YGa3Al4N8 (Cm)

This crystal was modelled from InGa3Al4N8 (Cm; itself made from AlN by substitution) by replacing In by Y.

How was it computed?
We optimised the atoms and lattice with plane-wave r2SCAN in VASP, keeping the symmetry. We then ran the hybrid PBEsol0 (VASP) on the result. For comparison we relaxed it with PBEsol (VASP).

Computing times, on virtual CPUs of a shared AMD EPYC server
Method | k-points | One run
r2SCAN (VASP) | 8×5×8 | 3.2 min on 12 CPUs
PBEsol (VASP) | 8×5×8 | 3.7 min on 8 CPUs
mBJ+SOC (VASP) | 8×5×8 | 34 min on 16 CPUs
PBEsol0 (VASP) | 5×3×5 | 41 min on 16 CPUs
One run is the wall time to compute the 16-atom cell from scratch, at fixed geometry with those k-points, plus any analysis of its bands, orbitals and charges, which differs between methods.

The PBEsol0 k-mesh misses a band edge, which was reached by a step of 0.12 eV along the r2SCAN bands.

Where are the atoms?
The crystal is monoclinic (Cm). Its primitive cell in extended XYZ format, in Å:
16
Lattice="0 3.2117 0 -5.609 0 0.002 -2.8135 -1.6059 10.3545" pbc="T T T"
N -4.661 1.606 4.646
N -3.709 0 2.228
N -1.882 0 4.569
N -1.002 1.606 1.937
N -7.688 0 9.596
N -6.485 1.606 7.193
N -4.499 1.606 9.605
N -3.777 0 7.047
Al -3.739 0 5.146
Al -1.861 0 2.656
Al -4.613 1.606 7.7
Al -3.758 0 10.287
Ga -4.716 1.606 2.704
Ga -6.535 1.606 5.228
Ga -7.527 0 7.692
Y -3.738 0 0.001

What is known of its stability?
At 0 K, the machine-learned potential MACE-MPA-0 finds no imaginary vibration in a supercell of 32 atoms.

What does the calculation predict?
Band gap (eV): r2SCAN gives 2.79, PBEsol0 gives 4.29, PBEsol gives 2.29
Formation energy (eV/atom): r2SCAN gives −1.211, PBEsol gives −1.098
Volume per atom (Å³): r2SCAN gives 11.66, PBEsol gives 11.63
Harmonic-mean electron mass (m_e): r2SCAN gives 0.263, PBEsol gives 0.247

In r2SCAN the gap is indirect; the valence edge is mainly N p.